Relaxed structures: Cd4PbTe5

Hydrostatic pressure was applied to Cd4PbTe5. The atoms and the lattice relaxed at each pressure.

Cd4PbTe5 (R-3m), at 1.5 GPa, relaxed in r2SCAN:
{"group": "R-3m", "cell": {"a": 4.316, "c": 53.031}, "sites": [["Cd", "6c", 0, 0, 0.1988], ["Cd", "6c", 0, 0, 0.4032], ["Pb", "3a", 0, 0, 0], ["Te", "3b", 0, 0, 0.5], ["Te", "6c", 0, 0, 0.1015], ["Te", "6c", 0, 0, 0.2959]]}

Cd4PbTe5 (R-3m), at 1.5 GPa, relaxed in PBEsol:
{"group": "R-3m", "cell": {"a": 4.258, "c": 52.331}, "sites": [["Cd", "6c", 0, 0, 0.1987], ["Cd", "6c", 0, 0, 0.4034], ["Pb", "3a", 0, 0, 0], ["Te", "3b", 0, 0, 0.5], ["Te", "6c", 0, 0, 0.1014], ["Te", "6c", 0, 0, 0.2958]]}

Cd4PbTe5 (R-3m), at 3 GPa, relaxed in r2SCAN:
{"group": "R-3m", "cell": {"a": 4.281, "c": 52.607}, "sites": [["Cd", "6c", 0, 0, 0.1988], ["Cd", "6c", 0, 0, 0.4032], ["Pb", "3a", 0, 0, 0], ["Te", "3b", 0, 0, 0.5], ["Te", "6c", 0, 0, 0.1015], ["Te", "6c", 0, 0, 0.2959]]}

Cd4PbTe5 (R-3m), at 3 GPa, relaxed in PBEsol:
{"group": "R-3m", "cell": {"a": 4.225, "c": 51.935}, "sites": [["Cd", "6c", 0, 0, 0.1987], ["Cd", "6c", 0, 0, 0.4034], ["Pb", "3a", 0, 0, 0], ["Te", "3b", 0, 0, 0.5], ["Te", "6c", 0, 0, 0.1015], ["Te", "6c", 0, 0, 0.2958]]}

Cd4PbTe5 (R-3m), at 4.5 GPa, relaxed in r2SCAN:
{"group": "R-3m", "cell": {"a": 4.249, "c": 52.228}, "sites": [["Cd", "6c", 0, 0, 0.1988], ["Cd", "6c", 0, 0, 0.4032], ["Pb", "3a", 0, 0, 0], ["Te", "3b", 0, 0, 0.5], ["Te", "6c", 0, 0, 0.1015], ["Te", "6c", 0, 0, 0.2959]]}

Cd4PbTe5 (R-3m), at 4.5 GPa, relaxed in PBEsol:
{"group": "R-3m", "cell": {"a": 4.194, "c": 51.599}, "sites": [["Cd", "6c", 0, 0, 0.1987], ["Cd", "6c", 0, 0, 0.4034], ["Pb", "3a", 0, 0, 0], ["Te", "3b", 0, 0, 0.5], ["Te", "6c", 0, 0, 0.1015], ["Te", "6c", 0, 0, 0.2958]]}
